Computed properties of TaW2Ru (C2/m)

TaW2Ru was modelled from TaW2Mo (C2/m) by replacing Mo by Ru.

The geometry is from r2SCAN (our DFT code, 500 eV cutoff) under symmetry constraints. Values from the hybrid HSE06 (our DFT code) follow a separate relaxation.

Computing times, on virtual CPUs of a shared Intel Xeon server
Method | k-points | One run
r2SCAN (our DFT code) | 8×8×13 | 2 min on 1 CPU
MS0 (VASP) | 8×8×13 | not given
r2SCAN+rVV10+SOC (our DFT code) | 8×8×13 | 1.8 min on 2 CPUs
HISS (our DFT code) | 7×7×11 | 68 s on 4 CPUs
HSE06 (our DFT code) | 7×7×11 | 57 s on 4 CPUs
One run is the wall time to compute the 4-atom cell from scratch, at fixed geometry with those k-points, plus any analysis of its bands, orbitals and charges, which differs between methods.

The plasma energy is the unscreened one, from the bands' slopes on the Fermi surface, which was sampled on a fine grid of its own, and not on the k-mesh. It is not the plasmon's energy, which is shifted by transitions between bands. Among metals that have been measured, Drude fits to optical data mostly come within 10% of such values for simple and noble metals. They are up to about 40% lower for transition metals and their compounds, and lower still for strongly correlated ones. The mean over directions is a root mean square. Spin-orbit coupling can matter with Ta and W: in tests on metals with 5d elements, it lowered the plasma energy by 5% typically and 17% at most. The resistivity is only the part that phonons cause in a perfect, ordered crystal, by the Boltzmann equation with harmonic phonons and no thermal expansion. In tests, half of 74 compounds measured 1.1 to 2 times r2SCAN's value, or 1.2 to 2.1 times PBEsol's, in part from their defects. A quarter measured more, carbides often several times as much, and a few about a third less than was computed. Spin-orbit coupling is left out, and can matter with Ta or W: in tests with Ta, W, Re, Ir and Pt, leaving it out put the resistivity 4 to 36% low. The mean over directions is the inverse of the mean conductivity, and is near a polycrystal's value. HSE06 tends to make a metal's bands too wide and its moments too large, so a GGA is often nearer to measurement.

Monoclinic, C2/m (No. 12), with a = 5.404 Å, b = 8.938 Å, c = 2.773 Å, β = 109.5°
Ru 2b (0, 1/2, 0)
Ta 2a (0, 0, 0)
W 4f (1/4, 1/4, 1/2)

Formation energy (eV/atom): r2SCAN gives −0.016, HSE06 gives −0.032
Volume per atom (Å³): r2SCAN gives 15.79, HSE06 gives 15.68
Resistivity from phonons at 300 K (mean over directions), in μΩ cm: r2SCAN gives 17.65
Drude plasma energy (mean over directions), in eV: r2SCAN gives 6.16

It has no band gap in r2SCAN, and the states at the Fermi level are mainly W d and Ru d. It has none in HISS or HSE06 either.

At 0 K, r2SCAN finds no imaginary vibration in a supercell of 80 atoms.